Relaxed structures: W2MnB2

One point defect at a time was put into W2MnB2: B interstitial; H interstitial; O interstitial. The perfect cell has 30 atoms. Its lattice was held, and the atoms relaxed.

W2MnB2 (P4/mbm), spin-polarized, not the ground state, relaxed in PBEsol:
{"group": "P4/mbm", "cell": {"a": 5.739, "c": 3.155}, "sites": [["B", "4h", 0.1148, 0.3852, 0.5], ["Mn", "2b", 0, 0, 0.5], ["W", "4g", 0.1779, 0.6779, 0]]}

A neutral B interstitial in W2MnB2 (P4/mbm), 30-atom cell, spin-polarized, not the ground state, relaxed in PBEsol (doubtful):
{"group": "P4/m", "cell": {"a": 5.739, "c": 9.465}, "sites": [["B", "1c", 0.5, 0.5, 0], ["B", "4k", 0.1155, 0.6135, 0.5], ["B", "8l", 0.1095, 0.618, 0.1703], ["Mn", "1b", 0, 0, 0.5], ["Mn", "1d", 0.5, 0.5, 0.5], ["Mn", "2g", 0, 0, 0.1686], ["Mn", "2h", 0.5, 0.5, 0.1969], ["W", "4j", 0.1761, 0.3201, 0], ["W", "8l", 0.1738, 0.3202, 0.336]]}

A neutral B interstitial in W2MnB2 (P4/mbm), 30-atom cell, spin-polarized, not the ground state, relaxed in r2SCAN (doubtful):
{"group": "P4/m", "cell": {"a": 5.804, "c": 9.459}, "sites": [["B", "1c", 0.5, 0.5, 0], ["B", "4k", 0.1131, 0.6127, 0.5], ["B", "8l", 0.1084, 0.6162, 0.1703], ["Mn", "1b", 0, 0, 0.5], ["Mn", "1d", 0.5, 0.5, 0.5], ["Mn", "2g", 0, 0, 0.1678], ["Mn", "2h", 0.5, 0.5, 0.1942], ["W", "4j", 0.1764, 0.3195, 0], ["W", "8l", 0.1745, 0.3195, 0.3363]]}

A neutral H interstitial in W2MnB2 (P4/mbm), 30-atom cell, spin-polarized, not the ground state, relaxed in PBEsol:
{"group": "P4/m", "cell": {"a": 5.739, "c": 9.465}, "sites": [["B", "4k", 0.1151, 0.6147, 0.5], ["B", "8l", 0.1141, 0.6152, 0.1675], ["H", "1c", 0.5, 0.5, 0], ["Mn", "1b", 0, 0, 0.5], ["Mn", "1d", 0.5, 0.5, 0.5], ["Mn", "2g", 0, 0, 0.1671], ["Mn", "2h", 0.5, 0.5, 0.177], ["W", "4j", 0.1772, 0.3211, 0], ["W", "8l", 0.1765, 0.3217, 0.3342]]}

A neutral H interstitial in W2MnB2 (P4/mbm), 30-atom cell, spin-polarized, not the ground state, relaxed in r2SCAN (doubtful):
{"group": "P4/m", "cell": {"a": 5.804, "c": 9.459}, "sites": [["B", "4k", 0.1129, 0.6128, 0.5], ["B", "8l", 0.1118, 0.6134, 0.1675], ["H", "1c", 0.5, 0.5, 0], ["Mn", "1b", 0, 0, 0.5], ["Mn", "1d", 0.5, 0.5, 0.5], ["Mn", "2g", 0, 0, 0.1662], ["Mn", "2h", 0.5, 0.5, 0.1765], ["W", "4j", 0.1785, 0.3208, 0], ["W", "8l", 0.1775, 0.3209, 0.3341]]}

A neutral O interstitial in W2MnB2 (P4/mbm), 30-atom cell, spin-polarized, not the ground state, relaxed in PBEsol (doubtful):
31
Lattice="5.739 0 0 0 5.739 0 0 0 9.4645" pbc="T T T"
O 5.718 0.008 0
W 1.827 1.02 0
W 4.705 1.854 0
W 0.993 3.898 0
W 3.871 4.731 0
Mn 2.849 2.876 1.526
B 3.475 0.685 1.6
B 0.659 2.249 1.6
B 5.04 3.502 1.6
B 2.223 5.066 1.6
Mn 5.719 0.005 1.845
W 1.848 1.04 3.18
W 4.685 1.874 3.18
W 1.014 3.877 3.18
W 3.85 4.711 3.18
Mn 5.719 0.006 4.732
B 3.511 0.658 4.732
B 0.632 2.213 4.732
Mn 2.849 2.875 4.732
B 5.066 3.537 4.732
B 2.187 5.092 4.732
W 1.848 1.04 6.284
W 4.685 1.874 6.285
W 1.014 3.877 6.284
W 3.85 4.711 6.284
Mn 5.719 0.005 7.62
B 3.475 0.685 7.865
B 0.659 2.249 7.865
Mn 2.849 2.876 7.938
B 5.04 3.502 7.865
B 2.223 5.066 7.865

A neutral O interstitial in W2MnB2 (P4/mbm), 30-atom cell, spin-polarized, not the ground state, relaxed in r2SCAN (doubtful):
31
Lattice="5.8042 0 0 0 5.8042 0 0 0 9.4595" pbc="T T T"
O 5.784 0.012 0
W 1.855 1.035 0
W 4.755 1.882 0
W 1.007 3.936 0
W 3.909 4.783 0
Mn 2.881 2.909 1.526
B 3.506 0.679 1.599
B 0.653 2.283 1.599
B 5.11 3.534 1.598
B 2.256 5.137 1.599
Mn 5.783 0.004 1.831
W 1.86 1.053 3.177
W 4.736 1.887 3.176
W 1.027 3.928 3.177
W 3.902 4.762 3.177
Mn 5.783 0.005 4.73
B 3.537 0.661 4.73
B 0.635 2.252 4.73
Mn 2.882 2.907 4.73
B 5.127 3.562 4.73
B 2.226 5.154 4.73
W 1.86 1.053 6.283
W 4.736 1.887 6.283
W 1.027 3.928 6.282
W 3.902 4.762 6.282
Mn 5.783 0.004 7.628
B 3.506 0.679 7.861
B 0.653 2.283 7.861
Mn 2.881 2.909 7.933
B 5.11 3.534 7.861
B 2.256 5.137 7.861
